Relaxed structures: ScIn5N6

In ScIn5N6, one N atom in 12 (site 3 of 4) was replaced by C, O or S. All runs used one cell of 24 atoms, in which the atoms and the lattice relaxed.

ScIn5N6 (R3), relaxed in PBEsol (Quantum ESPRESSO):
{"group": "R3", "cell": {"a": 6.101, "c": 16.952}, "sites": [["In", "3a", 0, 0, 0.0002], ["In", "3a", 0, 0, 0.3325], ["In", "9b", 0.0023, 0.6671, 0.5002], ["N", "3a", 0, 0, 0.1276], ["N", "3a", 0, 0, 0.4598], ["N", "3a", 0, 0, 0.7896], ["N", "9b", 0.0009, 0.6742, 0.6279], ["Sc", "3a", 0, 0, 0.6661]]}

C substituting for N (site 3 of 4) in ScIn5N6 (R3), 1 in 12, spin-polarized, relaxed in r2SCAN (VASP):
24
Lattice="-6.1836 0 0 3.0918 -5.3551 0 3.0918 -1.785 11.2897" pbc="T T T"
In 3.092 -5.355 0.033
In 0 -3.57 0.021
Sc -3.092 -1.785 0.014
N 1.003 -5.392 0.644
N -2.079 -3.528 0.644
N 1.076 -1.791 0.644
In 0.984 -5.358 2.839
In -2.04 -3.528 2.839
In 1.056 -1.824 2.839
C 3.092 -5.355 3.403
N 0 -3.57 3.495
N -3.092 -1.785 3.511
Sc 3.092 -5.355 5.657
In 0 -3.57 5.658
In -3.092 -1.785 5.672
N 1.084 -5.352 6.302
N -2.085 -3.618 6.302
N 1.001 -1.74 6.302
In 1.027 -5.348 8.483
In -2.053 -3.571 8.483
In 1.026 -1.791 8.483
N 3.092 -5.355 9.139
N -3.092 -1.785 9.137
N 0 -3.57 9.192

C substituting for N (site 3 of 4) in ScIn5N6 (R3), 1 in 12, spin-polarized, relaxed in PBEsol (Quantum ESPRESSO):
24
Lattice="-6.1362 0 0 3.0681 -5.3141 0 3.0681 -1.7714 11.2617" pbc="T T T"
In 3.068 -5.314 0.027
In 0 -3.543 0.012
Sc -3.068 -1.771 0.011
N 0.993 -5.352 0.638
N -2.063 -3.498 0.638
N 1.07 -1.778 0.638
In 1.005 -5.316 2.823
In -2.038 -3.527 2.823
In 1.033 -1.785 2.823
C 3.068 -5.314 3.451
N 0 -3.543 3.475
N -3.068 -1.771 3.49
In 0 -3.543 5.637
Sc 3.068 -5.314 5.671
In -3.068 -1.771 5.651
N 1.066 -5.31 6.291
N -2.064 -3.582 6.291
N 0.998 -1.736 6.291
In 1.014 -5.305 8.458
In -2.033 -3.539 8.458
In 1.02 -1.783 8.458
N 3.068 -5.314 9.112
N -3.068 -1.771 9.12
N 0 -3.543 9.182

O substituting for N (site 3 of 4) in ScIn5N6 (R3), 1 in 12, relaxed in r2SCAN (VASP):
24
Lattice="-6.145 0 0 3.0725 -5.3217 0 3.0725 -1.7739 11.4449" pbc="T T T"
N 1.011 -5.366 0.671
N -2.081 -3.514 0.671
N 1.069 -1.763 0.671
In 0.974 -5.325 2.828
In -2.026 -3.503 2.828
In 1.052 -1.816 2.828
O 3.072 -5.322 3.632
N 0 -3.548 3.561
N -3.072 -1.774 3.582
Sc 3.072 -5.322 5.749
In 0 -3.548 5.745
In -3.072 -1.774 5.764
N 1.084 -5.317 6.39
N -2.074 -3.602 6.39
N 0.99 -1.724 6.39
In 1.025 -5.311 8.583
In -2.039 -3.553 8.583
In 1.015 -1.779 8.583
N -3.072 -1.774 9.246
N 3.072 -5.322 9.275
N 0 -3.548 9.325
In 3.072 -5.322 11.44
Sc 0 -3.548 11.425
In -3.072 -1.774 11.417

O substituting for N (site 3 of 4) in ScIn5N6 (R3), 1 in 12, relaxed in PBEsol (Quantum ESPRESSO):
24
Lattice="-6.1056 0 0 3.0528 -5.2876 0 3.0528 -1.7625 11.3859" pbc="T T T"
N 1.003 -5.337 0.666
N -2.07 -3.488 0.666
N 1.068 -1.751 0.666
In 0.969 -5.291 2.811
In -2.014 -3.481 2.811
In 1.045 -1.803 2.811
N 0 -3.525 3.544
O 3.053 -5.288 3.62
N -3.053 -1.763 3.568
Sc 3.053 -5.288 5.715
In 0 -3.525 5.716
In -3.053 -1.763 5.737
N 1.081 -5.282 6.357
N -2.063 -3.583 6.357
N 0.981 -1.71 6.357
In 1.018 -5.276 8.537
In -2.026 -3.531 8.537
In 1.008 -1.767 8.537
N 3.053 -5.288 9.231
N -3.053 -1.763 9.199
N 0 -3.525 9.28
In 3.053 -5.288 11.382
Sc 0 -3.525 11.362
In -3.053 -1.763 11.358

S substituting for N (site 3 of 4) in ScIn5N6 (R3), 1 in 12, relaxed in r2SCAN (VASP):
24
Lattice="-6.2416 0 0 3.1208 -5.4054 0 3.1208 -1.8018 11.5235" pbc="T T T"
In 3.121 -5.405 0.031
N 0.988 -5.433 0.594
N -2.078 -3.545 0.594
N 1.09 -1.833 0.594
In 0.778 -5.4 2.747
In -1.945 -3.379 2.747
In 1.167 -2.031 2.747
N 0 -3.604 3.593
N -3.121 -1.802 3.589
S 3.121 -5.405 3.704
In 0 -3.604 5.796
In -3.121 -1.802 5.793
Sc 3.121 -5.405 6.291
N 1.032 -5.405 6.482
N -2.076 -3.597 6.482
N 1.044 -1.809 6.482
In 0.967 -5.408 8.676
In -2.046 -3.539 8.676
In 1.079 -1.864 8.676
N 3.121 -5.405 9.152
N 0 -3.604 9.394
N -3.121 -1.802 9.378
In 3.121 -5.405 11.371
Sc 0 -3.604 11.467

S substituting for N (site 3 of 4) in ScIn5N6 (R3), 1 in 12, relaxed in PBEsol (Quantum ESPRESSO):
24
Lattice="-6.2036 0 0 3.1018 -5.3724 0 3.1018 -1.7908 11.4432" pbc="T T T"
In 3.102 -5.372 0.035
N 0.981 -5.402 0.584
N -2.067 -3.521 0.584
N 1.086 -1.822 0.584
In 0.781 -5.367 2.727
In -1.937 -3.365 2.727
In 1.156 -2.013 2.727
N 0 -3.582 3.567
N -3.102 -1.791 3.563
S 3.102 -5.372 3.703
In -3.102 -1.791 5.749
In 0 -3.582 5.752
Sc 3.102 -5.372 6.277
N 1.027 -5.372 6.431
N -2.064 -3.576 6.431
N 1.037 -1.797 6.431
In 0.956 -5.374 8.613
In -2.03 -3.514 8.613
In 1.074 -1.857 8.613
N 3.102 -5.372 9.077
N 0 -3.582 9.334
N -3.102 -1.791 9.314
In 3.102 -5.372 11.288
Sc 0 -3.582 11.389
